Magnetic moments of EuIr4Rh4Co4 (I4/mmm)

The starting structure is that of SmMn4Co8 (I4/mmm), with Sm replaced by Eu, Mn replaced by Rh, and the Co on one of its sites replaced by Ir.

Method
VASP relaxed the atoms and the lattice in PBE+U, with PBE PAW potentials (Co, Rh_pv, Eu, Ir), a 520 eV cutoff, Gaussian smearing of 0.1 eV, U = 6 eV on Eu f and 6×6×6 k-points along the computed cell's own vectors. The spins are collinear and spin–orbit coupling is left out, so no moment has an orbital part. An atom's moment is the part within a sphere round it, so the atoms' moments needn't add up to the cell's. In a test, such moments on V to Ni lay typically 0.2 to 0.4 μB from measured ordered moments. In a test, a search of spin orders like the one below ended with antiparallel spins for three in four known antiferromagnets, and with parallel ones for seven in eight ferromagnets.

Computing times, on virtual CPUs of a shared Intel Xeon server
Method | k-points | Work | Runs | Total CPU time
PBE+U (VASP) | 6×6×6 | 1 cell of 13 atoms, relaxed | 5 | 56 h
A total includes any relaxation, mostly from another method's geometry, and further runs for band edges, spin states, other properties or references, whose cells and meshes can differ.

A machine-learned potential finds that the relaxed structure, once disturbed, distorts and gains about 19 meV per atom or more. The PBE+U formation energy is against the pure elements, each relaxed by the same method, and has no fitted corrections. In a test on known compounds, such values lay typically 0.05 eV per atom from measured enthalpies, and over 0.18 in one case of ten.

Results
Property | Method and value
Net spin moment of the 13-atom cell | PBE+U gives 3.46 μB
Formation energy | PBE+U gives 0.130 eV/atom
Volume | PBE+U gives 15.33 Å³ per atom

In PBE+U the state given has antiparallel spins that don't cancel, and no gap or one of under 0.1 eV. Its spins started with sizes of 2.5 μB on Co and 7 μB on Eu. The crystal was first relaxed from a start with the spin of Eu opposed to those of the 3d metals, and one other pattern of signs was then tried at that geometry. The first state is the one given. The other had parallel spins, with a net moment of 16.99 μB for this cell, and lay 33 meV per atom of Co or Eu above it. An order that wasn't tried may lie lower. The relaxation kept the symmetry of the atoms and their starting spins. Any distortions of under 0.02 Å were then averaged out.

As the formation energy is positive, the crystal is unstable against its elements in this method.

Structure
The crystal is tetragonal (I4/mmm). Its 13-atom cell in JSON:
{"lattice_angstrom": [[-4.3989, 4.3989, 2.574], [4.3989, -4.3989, 2.574], [4.3989, 4.3989, -2.574]], "species": ["Co", "Co", "Co", "Co", "Rh", "Rh", "Rh", "Rh", "Eu", "Ir", "Ir", "Ir", "Ir"], "fractional": [[0.366, 0.0, 0.366], [0.634, 0.0, 0.634], [0.0, 0.634, 0.634], [0.0, 0.366, 0.366], [0.0, 0.0, 0.5], [0.5, 0.5, 0.5], [0.0, 0.5, 0.0], [0.5, 0.0, 0.0], [0.0, 0.0, 0.0], [0.2836, 0.5, 0.7836], [0.7164, 0.5, 0.2164], [0.5, 0.7164, 0.2164], [0.5, 0.2836, 0.7836]]}

Spin moments in μB, in the same order of atoms:
PBE+U: 1.96 1.96 1.96 1.96 0.36 0.36 0.36 0.36 −6.62 0.33 0.33 0.33 0.33